Monoclinic Zn3Ge3P3Sb2As from first principles

This crystal was derived from ZnGePAs (R3m) by replacing 66.7% of the As by Sb in an ordered pattern.

Method
Structure relaxed by r2SCAN in a DFT program. Relaxed separately: the hybrid HSE06 and PBEsol.

Computing times, on virtual CPUs of a shared Intel Xeon server
Method | k-points | One run
r2SCAN | 5×6×6 | 3.5 min on 2 CPUs
PBEsol | 5×6×6 | 3.7 min on 1 CPU
HSE06 | 5×6×6 | 2.5 min on 8 CPUs
One run is the wall time to compute the 12-atom cell from scratch, at fixed geometry with those k-points, plus any analysis of its bands, orbitals and charges, which differs between methods.

Spin-orbit coupling is left out of the properties listed below, though the crystal holds Sb. The formation energy's elemental references include orthorhombic P. The density of states is a broadened average over interpolated bands, and can be 20% or more from the value at the Fermi level itself.

Properties
Property | Method and value
Band gap (eV) | r2SCAN gives 0.09, HSE06 gives 0.47, PBEsol gives 0.00
Formation energy (eV/atom) | r2SCAN gives −0.163, HSE06 gives −0.165, PBEsol gives −0.088
Volume per atom (Å³) | r2SCAN gives 23.21, HSE06 gives 23.47, PBEsol gives 22.80
Density of states within 0.4 eV of E_F (states/eV per atom) | PBEsol gives 0.08

Stability
At 0 K, r2SCAN finds no imaginary vibration at the zone centre.

Structure
The crystal is monoclinic (Cm). Its primitive cell in extended XYZ format, in Å:
12
Lattice="0 2.3162 -6.6395 0 -6.9567 -0.0029 -6.0283 -3.4784 -0.0014" pbc="T T T"
P -6.01 -5.794 -0.504
P -2.027 -5.794 -0.504
P -4.019 -2.327 -0.512
Zn -0.009 0.005 -0.104
Zn -2.001 -3.473 -0.106
Zn -4.019 -6.965 -0.008
Ge -5.934 -5.755 -2.789
Ge -2.104 -5.755 -2.789
Ge -4.019 -2.406 -2.801
Sb -0.011 -4.639 -3.994
Sb -1.998 -1.161 -3.993
As -4.019 -4.639 -3.896